Relaxed structures: Cd2TeSe

One point defect at a time was put into strained Cd2TeSe: Cd vacancy; Te vacancy; Cd-on-Te antisite. The perfect cell has 32 atoms. Its lattice was held, and the atoms relaxed.

Cd2TeSe (C222), under -3.6% of biaxial strain in the (110) plane ({100} on the underlying cubic axes), relaxed in PBEsol:
{"group": "C222", "cell": {"a": 6.077, "b": 6.595, "c": 6.043}, "sites": [["Cd", "4k", 0.25, 0.25, 0.7315], ["Se", "2c", 0, 0.5, 0.5], ["Te", "2a", 0, 0, 0]]}

A neutral Cd vacancy in Cd2TeSe (C222), under -3.6% of biaxial strain in the (110) plane ({100} on the underlying cubic axes), 32-atom cell, relaxed in PBEsol:
{"group": "C2", "cell": {"a": 17.936, "b": 12.086, "c": 12.155, "beta": 132.66}, "sites": [["Cd", "2a", 0, 0.4937, 0], ["Cd", "2b", 0, 0.4912, 0.5], ["Cd", "2b", 0, 0.9883, 0.5], ["Cd", "4c", 0.0058, 0.7694, 0.7656], ["Cd", "4c", 0.006, 0.2516, 0.247], ["Cd", "4c", 0.2441, 0.9967, 0.4847], ["Cd", "4c", 0.2446, 0.2518, 0.2531], ["Cd", "4c", 0.2475, 0.7647, 0.2412], ["Cd", "4c", 0.2491, 0.4859, 0.9973], ["Se", "4c", 0.1225, 0.8915, 0.0077], ["Se", "4c", 0.1242, 0.3731, 0.0011], ["Se", "4c", 0.1244, 0.3727, 0.4972], ["Se", "4c", 0.1264, 0.8738, 0.4987], ["Te", "4c", 0.1072, 0.1051, 0.2093], ["Te", "4c", 0.124, 0.629, 0.7511], ["Te", "4c", 0.1247, 0.1249, 0.7513], ["Te", "4c", 0.1277, 0.6276, 0.2555]]}

A neutral Te vacancy in Cd2TeSe (C222), under -3.6% of biaxial strain in the (110) plane ({100} on the underlying cubic axes), 32-atom cell, relaxed in PBEsol:
{"group": "I222", "cell": {"a": 12.086, "b": 12.155, "c": 13.19}, "sites": [["Cd", "8k", 0.1039, 0.4064, 0.5985], ["Cd", "8k", 0.1349, 0.1276, 0.8713], ["Cd", "8k", 0.1362, 0.1258, 0.3704], ["Cd", "8k", 0.1392, 0.3694, 0.1244], ["Se", "8k", 0.2395, 0.26, 0.5011], ["Se", "8k", 0.2415, 0.4981, 0.7438], ["Te", "2a", 0, 0, 0], ["Te", "2c", 0, 0, 0.5], ["Te", "2d", 0, 0.5, 0], ["Te", "8k", 0.0039, 0.2602, 0.7427]]}

A neutral Cd-on-Te antisite in Cd2TeSe (C222), under -3.6% of biaxial strain in the (110) plane ({100} on the underlying cubic axes), 32-atom cell, relaxed in PBEsol:
{"group": "I222", "cell": {"a": 12.086, "b": 12.155, "c": 13.19}, "sites": [["Cd", "2b", 0, 0.5, 0.5], ["Cd", "8k", 0.1103, 0.1449, 0.8618], ["Cd", "8k", 0.1261, 0.1391, 0.3789], ["Cd", "8k", 0.1329, 0.3848, 0.1369], ["Cd", "8k", 0.1821, 0.4108, 0.5929], ["Se", "8k", 0.2245, 0.0018, 0.7481], ["Se", "8k", 0.23, 0.2568, 0.9973], ["Te", "2a", 0, 0, 0], ["Te", "2c", 0, 0, 0.5], ["Te", "2d", 0, 0.5, 0], ["Te", "8k", 0.0102, 0.288, 0.7215]]}
